Relaxed structures: Au7Cu3

In Au7Cu3, every Au atom was replaced by Zn, Pd or Pt. Each began in the structure of Au7Cu3, and the atoms and the lattice relaxed within its symmetry.

Zn7Cu3 (C2), held on the lattice of Au7Cu3, relaxed in PBE (GPAW):
{"group": "C2", "cell": {"a": 9.893, "b": 4.995, "c": 7.24, "beta": 111.34}, "sites": [["Cu", "2a", 0, 0.3755, 0], ["Cu", "4c", 0.0968, 0.8653, 0.1949], ["Zn", "2b", 0, 0.0167, 0.5], ["Zn", "4c", 0.0977, 0.5322, 0.7111], ["Zn", "4c", 0.1903, 0.0449, 0.908], ["Zn", "4c", 0.194, 0.3614, 0.3853]]}
